Bi2Sb2S3Se3 (R3m)

The starting structure is that of Bi2Sb2Se3Te3 (R3m), with Te replaced by S.

Method
PBE+D3(BJ): plane-wave DFT (VASP), gave the structure
HSE03: hybrid DFT (VASP), at the PBE+D3(BJ) geometry
PET-OMat-S+D3(BJ): machine-learned potential, relaxed for itself

Computing times, on virtual CPUs of a shared server
Method | k-points | One run
PBE+D3(BJ) (VASP) | 7×7×7 | 4 min on 1 CPU
r2SCAN+D3(BJ) (VASP) | 7×7×7 | 26 min on 2 CPUs
HSE03 (VASP) | 4×4×4 | 7.8 min on 16 CPUs
PET-OMat-S+D3(BJ) | n/a | under 1 s on 1 CPU
One run is the wall time to compute the 10-atom cell from scratch, at fixed geometry with those k-points, plus any analysis of its bands, orbitals and charges, which differs between methods.

Spin-orbit coupling is left out of the properties listed below, though the crystal holds Bi. The formation energy's elemental references include the S8 molecule.

Structure
The crystal is trigonal (R3m). Its primitive cell in POSCAR format:
Bi2Sb2S3Se3
1.0
3.4771 0 2.0075
0 0 4.015
-1.159 -18.5323 -2.0075
S Se Sb Bi
3 3 2 2
Direct
0.6052 0.6052 0.8158
0.3921 0.3921 0.1763
0.8939 0.8939 0.6816
0.0006 0.0006 0.0019
0.5026 0.5026 0.5078
0.1038 0.1038 0.3115
0.7008 0.7008 0.1024
0.2028 0.2028 0.6084
0.8001 0.8001 0.4003
0.298 0.298 0.8939

Stability
At 0 K, PBE+D3(BJ) finds no imaginary vibration at the zone centre.

Properties
Method | Band gap (eV) | Formation energy (eV/atom) | Volume per atom (Å³) | Bulk modulus (GPa)
PBE+D3(BJ) | 0.32 | −0.347 | 25.87 | n/a
HSE03 | 0.60 | n/a | n/a | n/a
PET-OMat-S+D3(BJ) | n/a | −0.351 | 26.10 | 34

In PBE+D3(BJ) the gap is direct; the valence edge is mainly S p and Se p; the conduction edge is mainly Sb p and Bi p.